Relaxed structures: Ga3Te2Se

In Ga3Te2Se, one Ga atom in 18 (next to 1 Ga, 2 Se and 1 Te) was replaced by Fe, Ge or Cd. All runs used one cell of 36 atoms, in which the atoms and the lattice relaxed.

Ga3Te2Se (C2/m), relaxed in PBE+D3(BJ) (GPAW):
{"group": "C2/m", "cell": {"a": 17.354, "b": 4.0, "c": 10.182, "beta": 104.3}, "sites": [["Ga", "4i", 0.0632, 0.5, 0.0874], ["Ga", "4i", 0.1379, 0, 0.4331], ["Ga", "4i", 0.2343, 0, 0.2946], ["Se", "4i", 0.1479, 0, 0.0599], ["Te", "4i", 0.0373, 0.5, 0.3381], ["Te", "4i", 0.1637, 0, 0.7008]]}

Fe substituting for Ga (next to 1 Ga, 2 Se and 1 Te) in Ga3Te2Se (C2/m), 1 in 18, spin-polarized, relaxed in PBE+D3(BJ) (GPAW):
36
Lattice="-2.8411 0 9.7656 -8.6542 -6.0123 -0.0953 8.6542 -6.0123 0.0953" pbc="T T T"
Se 2.295 -8.046 0.513
Se -6.26 -6.012 0.526
Se 2.295 -3.978 0.513
Ga 0.829 -10.063 0.868
Ga 0.829 -1.962 0.868
Fe 1.102 -6.012 1.012
Te -3.722 -8.036 2.918
Ga 3.155 -8.002 2.878
Ga -5.442 -6.012 2.865
Te 4.931 -6.012 2.94
Te -3.722 -3.988 2.918
Ga 3.155 -4.023 2.878
Te -0.411 -6.012 3.147
Te -0.337 -10.04 3.292
Te -0.337 -1.985 3.292
Ga 1.095 -7.973 4.196
Ga -7.499 -6.012 4.183
Ga 1.095 -4.051 4.196
Ga -3.964 -7.992 5.555
Ga 4.633 -6.012 5.57
Ga -3.964 -4.033 5.555
Te -2.532 -10.043 6.476
Te -2.439 -6.012 6.51
Te -2.532 -1.982 6.476
Te 0.868 -8.041 6.842
Te -7.795 -6.012 6.812
Te 0.868 -3.983 6.842
Ga -6.017 -7.991 6.876
Ga 2.578 -6.012 6.891
Ga -6.017 -4.033 6.876
Ga -3.714 -10.051 8.898
Ga -3.714 -1.973 8.898
Ga -3.525 -6.012 9.041
Se -5.151 -8 9.214
Se 3.379 -6.012 9.236
Se -5.151 -4.025 9.214

Ge substituting for Ga (next to 1 Ga, 2 Se and 1 Te) in Ga3Te2Se (C2/m), 1 in 18, relaxed in PBE+D3(BJ) (GPAW):
36
Lattice="-2.7655 0 9.7903 -8.667 -6.0622 -0.1653 8.667 -6.0622 0.1653" pbc="T T T"
Se -6.253 -6.062 0.482
Se 2.388 -8.249 0.605
Se 2.388 -3.876 0.605
Ga 0.834 -10.187 0.888
Ge 1.016 -6.062 0.865
Ga 0.834 -1.937 0.888
Ga -5.418 -6.062 2.827
Te -3.658 -8.069 2.906
Ga 3.242 -8.126 2.944
Te -3.658 -4.055 2.906
Ga 3.242 -3.999 2.944
Te 4.942 -6.062 2.994
Te -0.316 -10.128 3.327
Te -0.286 -6.062 3.279
Te -0.316 -1.996 3.327
Ga -7.482 -6.062 4.139
Ga 1.177 -8.11 4.249
Ga 1.177 -4.014 4.249
Ga -3.946 -8.079 5.54
Ga -3.946 -4.046 5.54
Ga 4.687 -6.062 5.64
Te -2.494 -10.126 6.468
Te -2.449 -6.062 6.492
Te -2.494 -1.999 6.468
Te -7.75 -6.062 6.778
Ga -6.004 -8.08 6.855
Te 0.906 -8.095 6.886
Ga -6.004 -4.045 6.855
Te 0.906 -4.03 6.886
Ga 2.632 -6.062 6.957
Ga -3.634 -10.147 8.916
Ga -3.619 -6.062 8.936
Ga -3.634 -1.978 8.916
Se -5.123 -8.102 9.186
Se -5.123 -4.022 9.186
Se 3.459 -6.062 9.296

Cd substituting for Ga (next to 1 Ga, 2 Se and 1 Te) in Ga3Te2Se (C2/m), 1 in 18, spin-polarized, relaxed in PBE+D3(BJ) (GPAW):
36
Lattice="-2.6501 0 9.8474 -8.5536 -6.0463 -0.2375 8.5536 -6.0463 0.2375" pbc="T T T"
Se -6.147 -6.046 0.41
Se 2.538 -8.232 0.589
Se 2.538 -3.861 0.589
Ga 0.891 -10.084 0.863
Cd 0.999 -6.046 0.894
Ga 0.891 -2.009 0.863
Ga -5.315 -6.046 2.754
Te -3.579 -8.058 2.944
Ga 3.224 -8.083 2.95
Te -3.579 -4.035 2.944
Ga 3.224 -4.01 2.95
Te 4.951 -6.046 3.126
Te -0.272 -10.079 3.313
Te -0.272 -2.014 3.313
Te -0.381 -6.046 3.426
Ga -7.374 -6.046 4.069
Ga 1.159 -8.034 4.275
Ga 1.159 -4.058 4.275
Ga -3.829 -8.041 5.572
Ga -3.829 -4.052 5.572
Ga 4.707 -6.046 5.764
Te -2.39 -10.08 6.522
Te -2.349 -6.046 6.533
Te -2.39 -2.013 6.522
Te -7.639 -6.046 6.707
Ga -5.895 -8.058 6.869
Te 0.933 -8.066 6.917
Ga -5.895 -4.034 6.869
Te 0.933 -4.026 6.917
Ga 2.66 -6.046 7.088
Ga -3.527 -10.076 8.986
Ga -3.584 -6.046 9.015
Ga -3.527 -2.017 8.986
Se -5.111 -8.097 9.216
Se -5.111 -3.995 9.216
Se 3.485 -6.046 9.433
